Relaxed structures: ScSbSe2Te

In ScSbSe2Te, one Se atom in 14 (6-fold site) was replaced by Br or I. All runs used one cell of 35 atoms, in which the atoms and the lattice relaxed.

Br substituting for Se (6-fold site) in ScSbSe2Te (R3m), 1 in 14, relaxed in PBE+D3(BJ) (VASP):
{"group": "R3", "cell": {"a": 10.54, "c": 28.728}, "sites": [["Br", "3a", 0, 0, 0.0154], ["Sb", "3a", 0, 0, 0.6084], ["Sb", "9b", 0.0435, 0.8074, 0.2741], ["Sb", "9b", 0.1403, 0.4234, 0.6018], ["Sc", "3a", 0, 0, 0.3991], ["Sc", "9b", 0.0495, 0.8023, 0.0691], ["Sc", "9b", 0.1421, 0.4295, 0.3998], ["Se", "3a", 0, 0, 0.2207], ["Se", "9b", 0.0475, 0.8084, 0.6785], ["Se", "9b", 0.0504, 0.8084, 0.8842], ["Se", "9b", 0.1429, 0.4269, 0.0114], ["Se", "9b", 0.1473, 0.4297, 0.2197], ["Te", "3a", 0, 0, 0.7915], ["Te", "9b", 0.0513, 0.8146, 0.4593], ["Te", "9b", 0.1428, 0.4288, 0.7917]]}

I substituting for Se (6-fold site) in ScSbSe2Te (R3m), 1 in 14, relaxed in PBE+D3(BJ) (VASP):
{"group": "R3", "cell": {"a": 10.579, "c": 28.76}, "sites": [["I", "3a", 0, 0, 0.9893], ["Sb", "3a", 0, 0, 0.3929], ["Sb", "9b", 0.0525, 0.2517, 0.066], ["Sb", "9b", 0.139, 0.7075, 0.3922], ["Sc", "3a", 0, 0, 0.6006], ["Sc", "9b", 0.0435, 0.2359, 0.2666], ["Sc", "9b", 0.1294, 0.7173, 0.5966], ["Se", "3a", 0, 0, 0.7787], ["Se", "9b", 0.0488, 0.2387, 0.6546], ["Se", "9b", 0.058, 0.2382, 0.448], ["Se", "9b", 0.1417, 0.7122, 0.9877], ["Se", "9b", 0.1431, 0.7178, 0.7816], ["Te", "3a", 0, 0, 0.2083], ["Te", "9b", 0.0471, 0.2357, 0.8754], ["Te", "9b", 0.1522, 0.723, 0.2067]]}
